Crystal record: Zr2Au3In3 (Amm2)

Zr2Au3In3 was modelled from Hf2Au3Ga3 (Amm2; itself made from RhZn3 by substitution) by replacing Ga by In, then replacing Hf by Zr.

Quantum ESPRESSO relaxed the cell in PBEsol, with GBRV 1.5 ultrasoft PBEsol pseudopotentials, cutoffs of 50 Ry for the orbitals and 400 Ry for the density, and Gaussian smearing of 0.1 eV. A copy was also relaxed with the machine-learned potential SevenNet-l3i5.

Computing times, on virtual CPUs of a shared server
Method | k-points | One run
PBEsol (Quantum ESPRESSO) | 8×7×7 | 4.3 min on 8 CPUs
r2SCAN (GPAW) | 8×7×7 | not given
SevenNet-l3i5 | n/a | under 1 s on 1 CPU
One run is the wall time to compute the 8-atom cell from scratch, at fixed geometry with those k-points, plus any analysis of its bands, orbitals and charges, which differs between methods.

The density of states is a broadened average over interpolated bands, and can be 20% or more from the value at the Fermi level itself.

data_Zr2Au3In3
_symmetry_space_group_name_H-M 'Amm2'
_symmetry_Int_Tables_number 38
_cell_length_a 4.81
_cell_length_b 6.239
_cell_length_c 10.435
_cell_angle_alpha 90
_cell_angle_beta 90
_cell_angle_gamma 90
loop_
_atom_site_label
_atom_site_fract_x
_atom_site_fract_y
_atom_site_fract_z
In1 0.5 0.2483 0.4241
In2 0 0 0.8361
Zr1 0 0 0.3151
Zr2 0.5 0 0.6681
Au1 0.5 0 0.1689
Au2 0 0.2652 0.0818

Method | Formation energy (eV/atom) | Volume per atom (Å³) | Density of states at E_F (states/eV per atom)
PBEsol | −0.367 | 19.57 | 0.54
SevenNet-l3i5 | −0.334 | 20.53 | n/a

It has no band gap in PBEsol.

At 0 K, SevenNet-l3i5 finds almost no stiffness against one strain.